Relaxed structures: TiO2

In TiO2, every Ti atom was replaced by V, Ge, Zr or Hf. Each began in the structure of TiO2, and the atoms and the lattice relaxed within its symmetry.

HfO2 (P42/mnm), relaxed in PBE (Quantum ESPRESSO):
{"group": "P4_2/mnm", "cell": {"a": 4.87, "c": 3.232}, "sites": [["Hf", "2b", 0, 0, 0.5], ["O", "4g", 0.1947, 0.8053, 0]]}
